Relaxed structures from a DFT study of B on Zr's site in ZrO2 (P21/c)

They can include metastable forms and reference structures, such as a clean host or a free molecule. Learned potentials proposed many of the starting structures, and made any amorphous part.

A periodic cell (BO48Zr23, charge -1), relaxed in r2SCAN:
72
Lattice="6.0144 -5.2253 -5.2696 6.0144 5.2253 -5.2696 3.4302 0 10.5104" pbc="T T T"
O 8.446 0.824 -7.049
Zr 10.245 -0.219 -6.828
Zr 7.295 -2.879 -6.37
Zr 7.293 2.425 -6.363
O 9.022 -1.76 -6.011
O 10.885 1.286 -5.308
O 6.158 3.843 -5.293
O 6.259 -1.304 -5.138
O 11.404 -1.255 -5.14
O 8.132 -3.62 -4.411
O 8.059 1.811 -4.396
Zr 9.869 -2.337 -4.177
Zr 9.802 2.828 -4.192
Zr 4.728 -2.5 -4.141
Zr 6.89 0.205 -3.758
Zr 12.059 0.229 -3.73
O 8.64 -0.88 -3.453
O 5.336 1.288 -2.776
O 10.476 1.357 -2.746
O 5.156 -3.797 -2.582
O 5.87 -1.335 -2.531
O 10.962 -1.32 -2.519
O 5.663 3.766 -2.447
O 7.779 -4.259 -2.121
O 12.851 0.944 -1.902
O 2.53 0.869 -1.828
O 7.668 0.886 -1.835
Zr 4.248 -0.239 -1.553
Zr 9.368 -0.225 -1.529
Zr 14.59 -0.22 -1.526
Zr 6.415 -2.855 -1.154
Zr 6.451 2.387 -1.151
O 8.195 3.54 -0.856
O 3.061 -1.762 -0.816
O 8.181 -1.747 -0.842
O 4.909 1.267 -0.137
O 10.044 1.264 -0.129
O 5.398 -1.291 0.09
O 10.488 -1.285 0.121
O 7.304 -3.635 0.639
O 7.242 1.719 0.781
O 12.381 1.688 0.786
Zr 8.944 -2.418 1.067
Zr 8.955 2.832 1.096
Zr 6.054 0.234 1.499
Zr 11.174 0.21 1.539
O 2.695 -0.61 1.73
O 7.721 -0.952 1.814
O 12.855 -0.911 1.833
B 2.086 0.627 1.819
O 7.753 4.297 1.838
O 9.667 -3.912 2.439
O 9.578 1.344 2.493
O 4.497 1.367 2.493
O 10.057 -1.384 2.747
O 4.905 -1.346 2.741
O 10.13 3.876 2.687
O 6.817 0.899 3.398
Zr 8.517 -0.256 3.746
Zr 3.46 -0.242 3.798
Zr 5.626 -2.858 4.164
Zr 5.646 2.409 4.155
O 7.281 -1.684 4.475
O 7.231 3.611 4.482
O 9.092 -3.844 4.984
O 9.194 1.213 5.132
O 4.069 1.255 5.117
O 4.53 -1.284 5.375
O 6.414 1.712 6.032
Zr 8.144 2.895 6.352
Zr 5.251 0.207 6.771
O 6.938 -0.932 7.084

A periodic cell (BO48Zr23, charge +1), relaxed in r2SCAN:
72
Lattice="6.0144 -5.2253 -5.2696 6.0144 5.2253 -5.2696 3.4302 0 10.5104" pbc="T T T"
O 8.485 0.781 -7.067
Zr 10.329 -0.239 -6.876
Zr 7.383 -2.851 -6.369
Zr 7.418 2.286 -6.437
O 9.05 -1.77 -6.05
O 10.878 1.28 -5.334
O 11.413 -1.259 -5.183
O 6.231 -1.328 -5.138
O 6.105 5.069 -5.063
O 8.134 -3.591 -4.409
O 8.018 1.86 -4.413
Zr 9.893 -2.352 -4.179
Zr 9.795 2.839 -4.177
Zr 4.653 -2.446 -4.077
Zr 6.897 0.198 -3.756
Zr 12.016 0.236 -3.786
O 8.66 -0.866 -3.49
O 5.305 1.247 -2.779
O 10.457 1.36 -2.764
O 5.157 -3.8 -2.603
O 5.843 -1.33 -2.522
O 10.999 -1.331 -2.531
O 5.698 3.723 -2.508
O 7.754 -4.28 -2.137
O 7.661 0.862 -1.859
O 12.805 0.926 -1.922
O 2.526 0.87 -1.822
Zr 14.478 -0.2 -1.666
Zr 9.374 -0.236 -1.556
Zr 4.248 -0.229 -1.517
Zr 6.426 -2.854 -1.162
Zr 6.47 2.366 -1.157
O 8.208 3.496 -0.871
O 3.057 -1.772 -0.824
O 8.192 -1.753 -0.849
O 10.036 1.236 -0.146
O 4.908 1.266 -0.126
O 5.393 -1.298 0.111
O 10.531 -1.315 0.084
O 7.308 -3.642 0.632
O 7.242 1.686 0.783
O 12.355 1.684 0.804
Zr 8.945 -2.43 1.049
Zr 8.94 2.781 1.102
Zr 6.052 0.207 1.515
Zr 11.159 0.163 1.49
O 2.698 -0.595 1.707
O 7.736 -0.97 1.831
O 12.852 -0.939 1.819
B 2.052 0.624 1.794
O 7.726 4.283 1.772
O 9.632 -3.921 2.473
O 9.609 1.281 2.472
O 4.514 1.373 2.512
O 10.089 -1.403 2.737
O 4.895 -1.342 2.768
O 10.084 3.828 2.795
O 6.816 0.849 3.44
Zr 8.524 -0.277 3.737
Zr 3.428 -0.246 3.802
Zr 5.66 2.386 4.139
Zr 5.6 -2.848 4.171
O 7.333 -1.774 4.471
O 7.472 3.437 4.471
O 9.113 -3.999 5.101
O 4.09 1.237 5.123
O 9.231 1.305 5.116
O 4.511 -1.307 5.415
O 6.368 1.722 6.094
Zr 8.039 2.808 6.413
Zr 5.191 0.179 6.808
O 6.892 -0.934 7.105

A periodic cell (BO48Zr23, charge +3), relaxed in r2SCAN:
72
Lattice="6.0144 -5.2253 -5.2696 6.0144 5.2253 -5.2696 3.4302 0 10.5104" pbc="T T T"
O 8.647 0.944 -7.152
Zr 10.225 -0.277 -6.779
Zr 7.385 2.406 -6.397
O 9.033 -1.779 -5.94
O 10.931 1.323 -5.447
O 6.286 -1.213 -5.22
O 11.437 -1.233 -5.191
O 6.414 3.975 -4.907
O 8.163 1.642 -4.535
Zr 9.804 2.806 -4.2
Zr 10.012 -2.298 -4.141
Zr 6.939 0.209 -3.767
Zr 12.148 0.283 -3.787
B 6.966 4.242 -3.623
O 8.617 -1.015 -3.407
O 6.85 -4.343 -3.276
O 5.536 -3.971 -2.775
O 5.369 1.327 -2.757
O 10.543 1.358 -2.804
O 5.789 -1.352 -2.574
O 11.049 -1.294 -2.562
O 6.014 3.85 -2.592
O 7.718 -4.062 -2.154
O 7.762 0.948 -1.912
O 12.912 1.031 -1.947
O 2.512 0.945 -1.798
Zr 4.199 -0.178 -1.566
Zr 9.451 -0.184 -1.567
Zr 14.573 -0.113 -1.516
Zr 6.553 2.336 -1.104
Zr 6.444 -2.652 -1.049
O 3.055 -1.693 -0.777
O 8.175 -1.601 -0.785
O 8.155 3.623 -0.75
O 10.117 1.306 -0.163
O 4.915 1.307 -0.119
O 5.379 -1.24 0.106
O 10.574 -1.247 0.059
O 7.354 -3.57 0.614
O 7.304 1.688 0.75
O 12.511 1.673 0.699
Zr 8.988 -2.345 1.03
Zr 8.973 2.88 1.121
Zr 6.064 0.243 1.509
Zr 11.261 0.255 1.461
O 2.333 -1.043 1.887
O 7.71 -0.951 1.853
O 12.937 -0.968 1.914
O 7.778 4.341 1.871
O 9.659 -3.842 2.394
O 4.467 1.376 2.461
O 9.711 1.362 2.465
O 4.824 -1.29 2.709
O 10.105 -1.286 2.657
O 10.101 3.935 2.804
O 6.855 0.985 3.352
Zr 3.37 -0.215 3.722
Zr 8.537 -0.153 3.681
Zr 10.696 -2.749 3.973
Zr 5.631 -2.794 4.123
Zr 5.659 2.428 4.134
O 7.288 -1.58 4.484
O 7.411 3.59 4.51
O 9.23 -3.76 4.968
O 4.053 1.291 5.042
O 9.22 1.326 5.101
O 4.511 -1.253 5.37
O 6.39 1.713 6.011
Zr 8.142 -2.341 6.239
Zr 8.093 2.793 6.338
Zr 5.194 0.218 6.752
O 6.878 -0.904 7.093

A periodic cell (BO48Zr23, charge +3, atomic moments summing to 1.7 μB), relaxed in r2SCAN:
72
Lattice="6.0144 -5.2253 -5.2696 6.0144 5.2253 -5.2696 3.4302 0 10.5104" pbc="T T T"
O 8.519 0.835 -7.06
Zr 10.266 -0.158 -6.833
Zr 7.354 2.378 -6.388
O 9.026 -1.829 -5.959
O 10.86 1.306 -5.287
O 6.281 -1.26 -5.179
O 11.436 -1.219 -5.244
O 6.429 3.922 -4.947
O 8.082 1.726 -4.451
Zr 9.997 -2.292 -4.184
Zr 9.784 2.783 -4.159
Zr 6.893 0.205 -3.754
Zr 12.122 0.26 -3.764
O 7.972 -3.489 -3.712
B 7.002 4.105 -3.684
O 8.664 -0.901 -3.453
O 5.332 1.368 -2.732
O 10.534 1.357 -2.732
O 5.818 -1.282 -2.552
O 11.043 -1.304 -2.567
O 6.061 3.883 -2.643
O 5.249 -3.807 -2.549
O 7.864 -3.766 -2.466
O 12.933 1.03 -1.964
O 7.719 0.929 -1.866
O 2.478 0.904 -1.78
Zr 9.414 -0.193 -1.558
Zr 4.179 -0.184 -1.548
Zr 14.582 -0.13 -1.529
Zr 6.291 -2.695 -1.065
Zr 6.523 2.355 -1.1
O 8.142 -1.682 -0.86
O 3.065 -1.753 -0.791
O 8.16 3.626 -0.778
O 4.909 1.291 -0.106
O 10.088 1.28 -0.129
O 5.352 -1.261 0.118
O 10.526 -1.284 0.064
O 7.366 -3.711 0.451
O 12.464 1.646 0.749
O 7.275 1.706 0.765
Zr 8.938 -2.411 0.995
Zr 8.964 2.855 1.127
Zr 6.06 0.237 1.511
Zr 11.203 0.213 1.49
O 7.684 -1.002 1.824
O 2.324 -0.937 1.854
O 12.939 -0.946 1.901
O 7.769 4.318 1.869
O 9.633 -3.875 2.403
O 9.657 1.342 2.48
O 4.48 1.37 2.48
O 4.827 -1.305 2.727
O 10.068 -1.328 2.666
O 10.098 3.907 2.793
O 6.838 0.932 3.377
Zr 8.513 -0.214 3.717
Zr 3.432 -0.242 3.755
Zr 10.693 -2.748 4.005
Zr 5.659 2.421 4.123
Zr 5.645 -2.828 4.171
O 7.303 -1.652 4.504
O 7.408 3.569 4.495
O 9.24 -3.819 5.032
O 4.066 1.261 5.051
O 9.186 1.281 5.121
O 4.516 -1.269 5.37
O 6.365 1.722 6.031
Zr 8.059 2.793 6.346
Zr 8.169 -2.454 6.356
Zr 5.203 0.198 6.772
O 6.893 -0.916 7.098

A periodic cell (BO48Zr23, atomic moments summing to 0.9 μB), relaxed in r2SCAN:
72
Lattice="6.0144 -5.2253 -5.2696 6.0144 5.2253 -5.2696 3.4302 0 10.5104" pbc="T T T"
O 8.653 0.963 -7.143
Zr 10.33 -0.328 -6.822
Zr 7.442 2.388 -6.416
O 9.029 -1.733 -6.001
O 10.9 1.3 -5.486
O 6.231 -1.176 -5.176
O 11.373 -1.294 -5.122
O 6.202 4.547 -4.867
O 7.819 -3.775 -4.494
O 8.124 1.776 -4.405
Zr 9.849 -2.423 -4.16
Zr 9.937 2.722 -4.249
Zr 4.76 2.896 -4.141
B 6.903 -4.886 -3.915
Zr 6.941 0.198 -3.758
Zr 12.191 0.225 -3.831
O 8.619 -0.986 -3.434
O 5.847 -4.137 -3.038
O 5.377 1.214 -2.804
O 10.491 1.262 -2.822
O 5.803 -1.487 -2.561
O 11.015 -1.39 -2.559
O 5.689 3.647 -2.4
O 2.583 0.905 -1.884
O 7.664 0.735 -1.793
O 12.767 0.819 -1.839
Zr 4.273 -0.255 -1.585
Zr 9.461 -0.254 -1.562
Zr 14.581 -0.124 -1.505
Zr 6.557 -2.867 -1.117
Zr 6.523 2.301 -1.105
O 7.502 -4.629 -0.909
O 8.3 -1.861 -0.867
O 8.3 3.296 -0.92
O 3.026 -1.635 -0.677
O 10.092 1.259 -0.161
O 4.884 1.236 -0.113
O 5.446 -1.281 0.038
O 10.575 -1.256 0.088
O 12.444 1.691 0.724
O 7.201 1.767 0.852
O 7.071 -3.196 1.068
Zr 8.956 -2.391 1.108
Zr 8.977 2.813 1.083
Zr 6.02 0.201 1.515
Zr 11.233 0.226 1.475
O 7.825 -0.765 1.767
O 7.86 4.386 1.762
O 12.892 -0.94 1.855
O 2.02 -0.358 1.986
O 9.699 -3.914 2.392
O 4.378 1.309 2.515
O 9.69 1.336 2.466
O 4.738 -1.353 2.624
O 10.093 -1.344 2.714
O 10.129 3.878 2.817
O 6.783 0.896 3.403
Zr 8.53 -0.175 3.704
Zr 3.225 -0.136 3.826
Zr 10.774 -2.867 4.054
Zr 5.615 -2.826 4.098
Zr 5.677 2.411 4.168
O 7.251 -1.62 4.421
O 7.463 3.508 4.461
O 9.001 -3.604 4.762
O 4.118 1.298 5.131
O 9.277 1.401 5.084
O 4.505 -1.267 5.368
O 6.474 1.722 6.041
Zr 8.19 -2.468 6.28
Zr 5.263 0.205 6.732
O 6.904 -0.993 7.097

A periodic cell (BO48Zr23, charge +2, atomic moments summing to 0.9 μB), relaxed in r2SCAN:
72
Lattice="6.0144 -5.2253 -5.2696 6.0144 5.2253 -5.2696 3.4302 0 10.5104" pbc="T T T"
O 8.541 0.88 -7.098
Zr 10.254 -0.189 -6.814
Zr 7.372 2.405 -6.375
O 9.032 -1.814 -5.948
O 10.916 1.302 -5.357
O 6.287 -1.228 -5.204
O 11.44 -1.223 -5.206
O 6.428 4.019 -4.907
O 8.157 1.653 -4.518
Zr 10.019 -2.287 -4.168
Zr 9.814 2.795 -4.185
Zr 6.928 0.214 -3.768
Zr 12.142 0.278 -3.766
B 6.999 4.414 -3.607
O 7.098 -4.443 -3.44
O 8.642 -0.98 -3.433
O 5.375 1.38 -2.752
O 10.544 1.356 -2.766
O 5.16 -3.785 -2.612
O 5.839 -1.286 -2.563
O 11.059 -1.297 -2.557
O 6.013 3.931 -2.578
O 7.717 -4.157 -2.213
O 7.752 0.941 -1.892
O 12.927 1.032 -1.948
O 2.504 0.925 -1.798
Zr 4.209 -0.184 -1.561
Zr 9.431 -0.204 -1.566
Zr 14.601 -0.11 -1.524
Zr 6.385 -2.727 -1.121
Zr 6.553 2.37 -1.122
O 3.063 -1.706 -0.782
O 8.175 -1.667 -0.845
O 8.176 3.617 -0.747
O 4.925 1.301 -0.135
O 10.094 1.292 -0.146
O 5.388 -1.263 0.089
O 10.556 -1.257 0.061
O 7.355 -3.617 0.554
O 12.468 1.679 0.721
O 7.283 1.715 0.757
Zr 8.959 -2.367 0.997
Zr 8.976 2.879 1.125
Zr 6.064 0.241 1.487
Zr 11.223 0.25 1.477
O 7.716 -0.947 1.822
O 2.375 -1.111 1.919
O 12.925 -0.945 1.899
O 7.784 4.342 1.871
O 9.665 -3.852 2.371
O 4.459 1.371 2.442
O 9.67 1.366 2.474
O 4.862 -1.297 2.712
O 10.078 -1.297 2.654
O 10.115 3.93 2.796
O 6.839 0.961 3.357
Zr 3.409 -0.229 3.722
Zr 8.519 -0.179 3.702
Zr 10.697 -2.735 3.967
Zr 5.677 2.43 4.135
Zr 5.642 -2.807 4.15
O 7.291 -1.606 4.48
O 7.435 3.587 4.498
O 9.217 -3.753 4.953
O 4.087 1.282 5.037
O 9.21 1.321 5.114
O 4.527 -1.258 5.374
O 6.409 1.74 6.022
Zr 8.166 -2.403 6.31
Zr 8.126 2.847 6.356
Zr 5.226 0.226 6.746
O 6.916 -0.894 7.086

A periodic cell (BO48Zr23, charge +2, atomic moments summing to 0.9 μB), relaxed in r2SCAN:
72
Lattice="6.0144 -5.2253 -5.2696 6.0144 5.2253 -5.2696 3.4302 0 10.5104" pbc="T T T"
O 8.652 0.917 -7.125
Zr 10.261 -0.396 -6.781
Zr 7.315 -2.894 -6.378
Zr 7.431 2.332 -6.386
O 9.039 -1.787 -5.974
O 10.985 1.225 -5.482
O 6.235 -1.25 -5.154
O 11.391 -1.348 -5.096
O 6.489 4.106 -4.94
O 8.157 1.734 -4.408
O 7.906 -3.523 -4.301
Zr 9.973 2.619 -4.282
Zr 9.843 -2.458 -4.102
Zr 4.689 2.76 -4.053
Zr 12.133 0.13 -3.787
Zr 6.949 0.17 -3.725
B 7.13 -4.318 -3.369
O 8.675 -0.938 -3.42
O 5.767 -3.945 -2.983
O 10.555 1.243 -2.806
O 5.375 1.2 -2.746
O 5.843 -1.413 -2.52
O 11.035 -1.414 -2.504
O 5.682 3.664 -2.395
O 7.807 -4.433 -2.084
O 12.847 0.899 -1.92
O 7.717 0.815 -1.81
O 2.559 0.852 -1.777
Zr 14.547 -0.145 -1.567
Zr 4.29 -0.277 -1.517
Zr 9.455 -0.257 -1.538
Zr 6.583 -2.845 -1.156
Zr 6.523 2.312 -1.087
O 8.293 -1.816 -0.842
O 8.22 3.501 -0.843
O 3.067 -1.705 -0.671
O 4.916 1.199 -0.078
O 10.092 1.249 -0.148
O 5.497 -1.362 0.089
O 10.585 -1.303 0.118
O 7.352 -3.648 0.67
O 12.451 1.64 0.722
O 7.28 1.67 0.821
Zr 9.008 -2.431 1.098
Zr 8.992 2.777 1.118
O 1.326 -0.557 1.226
Zr 6.072 0.18 1.52
Zr 11.24 0.185 1.505
O 7.745 -0.992 1.846
O 7.809 4.279 1.83
O 12.895 -0.974 1.868
O 9.696 -3.937 2.433
O 4.485 1.274 2.535
O 9.68 1.288 2.494
O 4.667 -1.375 2.648
O 10.111 -1.384 2.748
O 10.121 3.847 2.838
O 6.844 0.876 3.414
Zr 8.559 -0.24 3.732
Zr 3.462 -0.192 3.868
Zr 5.635 -2.867 4.15
Zr 5.731 2.39 4.179
O 7.269 -1.667 4.47
O 7.522 3.493 4.542
O 9.072 -3.82 4.906
O 4.161 1.242 5.149
O 9.283 1.321 5.138
O 4.549 -1.314 5.418
O 6.455 1.674 6.098
Zr 8.161 -2.457 6.3
Zr 5.269 0.153 6.831
O 6.91 -1.019 7.156

A periodic cell (BO48Zr23, charge +1), relaxed in r2SCAN:
72
Lattice="6.0144 -5.2253 -5.2696 6.0144 5.2253 -5.2696 3.4302 0 10.5104" pbc="T T T"
O 8.488 0.842 -7.085
Zr 10.279 -0.134 -6.836
Zr 7.369 2.397 -6.371
O 9.019 -1.828 -5.944
O 10.936 1.282 -5.307
O 6.289 -1.234 -5.195
O 11.433 -1.228 -5.211
O 6.447 4.026 -4.929
O 8.168 1.629 -4.533
Zr 10.002 -2.292 -4.183
Zr 9.819 2.795 -4.172
Zr 6.925 0.221 -3.769
Zr 12.134 0.278 -3.755
O 7.233 -4.446 -3.574
B 7.046 4.502 -3.644
O 8.644 -0.973 -3.429
O 8.399 4.03 -3.32
O 5.38 1.405 -2.757
O 10.544 1.36 -2.743
O 5.862 -1.27 -2.556
O 11.053 -1.299 -2.555
O 6.012 3.99 -2.599
O 5.035 -3.7 -2.535
O 7.679 -4.216 -2.191
O 7.752 0.953 -1.893
O 12.929 1.04 -1.948
O 2.507 0.914 -1.801
Zr 4.218 -0.199 -1.553
Zr 9.421 -0.206 -1.56
Zr 14.609 -0.111 -1.534
Zr 6.386 -2.781 -1.156
Zr 6.551 2.399 -1.139
O 3.063 -1.714 -0.781
O 8.175 -1.667 -0.845
O 8.171 3.627 -0.728
O 4.93 1.301 -0.151
O 10.083 1.293 -0.137
O 5.384 -1.269 0.095
O 10.555 -1.257 0.066
O 7.371 -3.639 0.547
O 7.276 1.718 0.748
O 12.455 1.677 0.735
Zr 8.953 -2.375 0.991
Zr 8.975 2.881 1.125
Zr 6.061 0.238 1.474
Zr 11.208 0.246 1.488
O 7.715 -0.95 1.823
O 12.918 -0.938 1.897
O 7.775 4.332 1.88
O 9.674 -3.863 2.364
O 4.465 1.372 2.429
O 9.647 1.362 2.476
O 4.869 -1.289 2.722
O 10.069 -1.311 2.662
O 10.118 3.922 2.79
O 6.841 0.962 3.356
Zr 3.377 -0.213 3.698
Zr 8.514 -0.192 3.713
Zr 10.701 -2.746 3.978
Zr 5.682 2.427 4.134
Zr 5.636 -2.799 4.163
O 7.287 -1.609 4.488
O 7.437 3.599 4.502
O 9.19 -3.752 4.938
O 4.101 1.286 5.03
O 9.204 1.322 5.117
O 4.525 -1.258 5.384
O 6.424 1.745 6.02
Zr 8.181 -2.434 6.343
Zr 8.147 2.882 6.361
Zr 5.246 0.227 6.74
O 6.93 -0.895 7.089

A periodic cell (BO48Zr23, charge +1), relaxed in r2SCAN:
72
Lattice="6.0144 -5.2253 -5.2696 6.0144 5.2253 -5.2696 3.4302 0 10.5104" pbc="T T T"
O 8.559 0.872 -7.058
Zr 10.187 -0.292 -6.78
Zr 7.308 2.456 -6.38
O 9.025 -1.804 -6.011
O 10.899 1.256 -5.399
O 6.149 3.839 -5.366
O 6.249 -1.293 -5.153
O 11.399 -1.301 -5.201
O 8.054 1.857 -4.358
Zr 9.896 2.672 -4.275
O 7.98 -3.56 -4.247
Zr 9.843 -2.413 -4.15
Zr 12.117 0.185 -3.77
Zr 6.901 0.212 -3.744
O 8.654 -0.854 -3.504
B 6.688 -4.998 -2.763
O 5.563 -3.989 -2.759
O 10.501 1.287 -2.781
O 5.371 1.467 -2.749
O 10.975 -1.384 -2.574
O 6.055 4.107 -2.564
O 5.831 -1.353 -2.541
O 12.807 0.853 -1.874
O 7.635 0.783 -1.788
O 2.527 0.859 -1.814
O 7.492 -4.588 -1.579
Zr 9.409 -0.228 -1.564
Zr 14.591 -0.22 -1.577
Zr 4.247 -0.221 -1.549
Zr 6.51 -2.772 -1.104
Zr 6.529 2.407 -1.137
O 8.308 3.397 -0.958
O 8.292 -1.853 -0.907
O 3.064 -1.709 -0.76
O 4.899 1.253 -0.111
O 10.081 1.258 -0.15
O 5.435 -1.293 0.066
O 10.534 -1.268 0.109
O 7.196 -3.424 0.843
O 12.408 1.695 0.766
O 7.233 1.76 0.775
Zr 9.011 2.803 1.047
Zr 8.973 -2.405 1.103
O 1.671 0.262 1.367
Zr 6.047 0.229 1.483
Zr 11.22 0.203 1.516
O 7.822 4.344 1.729
O 7.768 -0.867 1.764
O 12.948 -0.938 1.869
O 9.676 -3.911 2.438
O 4.398 1.303 2.511
O 9.646 1.329 2.478
O 4.668 -1.341 2.596
O 10.161 3.86 2.632
O 10.087 -1.375 2.742
O 6.774 0.867 3.383
Zr 8.522 -0.232 3.716
Zr 3.406 -0.163 3.809
Zr 5.628 -2.863 4.121
Zr 10.702 -2.906 4.134
Zr 5.631 2.397 4.15
O 7.295 -1.708 4.421
O 7.244 3.564 4.423
O 9.059 -3.849 4.942
O 9.22 1.218 5.115
O 4.05 1.258 5.146
O 4.555 -1.253 5.302
O 6.437 1.71 6.009
Zr 8.183 -2.49 6.308
Zr 8.16 2.887 6.255
Zr 5.268 0.197 6.758
O 6.966 -0.918 7.064

A periodic cell (BO96Zr47, charge -1), relaxed in r2SCAN:
144
Lattice="-4.2916 10.4506 -5.2504 -4.2916 -10.4506 -5.2504 -6.8758 0 10.5295" pbc="T T T"
O -8.893 -1.455 -7.699
O -6.811 0.963 -7.36
O -6.919 -4.339 -7.071
Zr -10.308 -0.209 -6.817
Zr -8.138 -2.831 -6.376
Zr -8.162 2.381 -6.396
O -6.384 -1.695 -6.093
O -6.386 3.48 -6.082
O -4.63 -9.063 -5.493
O -4.538 -3.957 -5.369
O -4.508 1.247 -5.366
O -4.521 6.448 -5.361
O -9.685 1.262 -5.305
O -9.195 -1.267 -5.111
O -7.284 1.608 -4.581
O -7.352 -3.484 -4.434
O -7.337 6.942 -4.435
Zr -5.638 2.814 -4.17
Zr -5.573 -7.703 -4.134
Zr -10.771 -2.379 -4.147
Zr -5.633 -2.404 -4.134
Zr -5.575 8.119 -4.147
Zr -8.515 -5.016 -3.723
Zr -3.394 -5.01 -3.731
Zr -8.548 0.211 -3.725
Zr -3.362 0.217 -3.692
Zr -3.395 5.44 -3.731
Zr -8.533 5.452 -3.73
O -6.794 -6.11 -3.433
O -11.951 -0.862 -3.423
O -6.82 -0.899 -3.425
O -6.845 4.285 -3.43
O -4.968 6.513 -2.757
O -10.109 -3.881 -2.727
O -4.962 -3.877 -2.74
O -10.114 1.345 -2.716
O -4.971 1.337 -2.749
O -5.116 -8.999 -2.591
O -4.438 -6.535 -2.514
O -9.635 -1.339 -2.486
O -4.493 -1.345 -2.503
O -9.644 3.875 -2.5
O -4.481 3.871 -2.521
O -7.785 -4.349 -1.798
O -2.618 -4.335 -1.822
O -12.936 0.879 -1.796
O -7.763 0.909 -1.838
O -2.644 0.879 -1.81
O -7.783 6.092 -1.81
Zr -6.053 -5.456 -1.535
Zr -11.218 -0.209 -1.504
Zr -6.051 -0.221 -1.52
Zr -6.045 5.004 -1.529
Zr -8.977 -2.829 -1.091
Zr -3.806 -2.829 -1.078
Zr -8.962 2.396 -1.098
Zr -3.809 2.396 -1.096
Zr -8.957 7.624 -1.093
O -7.245 -6.957 -0.797
O -12.38 -1.752 -0.804
O -7.261 -1.727 -0.8
O -2.177 -1.668 -0.786
O -7.245 3.494 -0.798
O -2.119 3.524 -0.812
O -7.255 8.72 -0.79
O -5.402 -3.968 -0.106
O -10.577 -3.923 -0.083
O -10.536 1.281 -0.096
O -5.402 1.273 -0.116
O -10.543 6.493 -0.099
O -5.395 6.494 -0.116
O -10.069 -6.472 0.131
O -4.898 -6.518 0.104
O -10.069 -1.259 0.147
O -4.941 -1.271 0.126
O -10.05 3.969 0.135
O -4.918 3.964 0.117
O -8.22 -8.699 0.829
O -8.228 -3.496 0.829
O -8.215 1.738 0.827
O -3.081 1.747 0.824
O -8.215 6.975 0.836
O -13.396 -3.414 0.889
O -13.326 1.611 0.889
Zr -6.488 -7.625 1.112
Zr -11.663 -2.381 1.103
Zr -6.492 -2.402 1.113
Zr -6.479 2.841 1.11
Zr -11.584 2.884 1.124
Zr -9.414 -5.007 1.547
Zr -9.397 0.232 1.538
Zr -4.254 0.222 1.53
Zr -9.391 5.475 1.561
O -12.762 -0.601 1.749
O -7.684 -6.106 1.843
O -7.689 -0.885 1.827
O -2.556 -0.872 1.814
B -13.376 0.631 1.842
O -12.821 4.338 1.834
O -7.672 4.359 1.825
O -10.974 -3.87 2.527
O -5.828 -3.893 2.52
O -5.85 1.345 2.511
O -10.952 1.375 2.538
O -10.984 6.586 2.535
O -5.362 -1.356 2.745
O -5.341 3.882 2.748
O -10.467 9.12 2.718
O -10.502 -6.59 2.773
O -10.549 -1.342 2.78
O -10.481 3.9 2.76
O -8.653 -4.365 3.468
O -8.657 0.859 3.466
O -3.541 0.851 3.46
O -8.657 6.092 3.481
Zr -6.925 -5.457 3.747
Zr -6.912 -0.221 3.738
Zr -6.923 5.023 3.738
Zr -12.087 -5.459 3.763
Zr -12.001 -0.242 3.833
Zr -12.078 5.002 3.76
Zr -4.674 2.387 4.15
Zr -9.884 -8.103 4.182
Zr -9.829 -2.852 4.179
Zr -9.815 2.403 4.175
Zr -9.877 7.67 4.185
O -8.088 3.477 4.443
O -8.118 -6.979 4.507
O -8.115 -1.736 4.452
O -6.253 1.274 5.138
O -11 9.084 5.262
O -10.906 -6.494 5.398
O -10.912 -1.286 5.415
O -5.779 -1.266 5.363
O -10.929 3.923 5.392
O -9.073 -3.496 6.08
O -9.068 1.74 6.091
Zr -7.344 -2.386 6.371
Zr -7.336 2.831 6.372
Zr -5.105 0.217 6.776
O -8.531 -0.889 7.107
O -8.52 4.365 7.067
O -6.664 1.334 7.747
Zr -7.744 -0.217 9.051
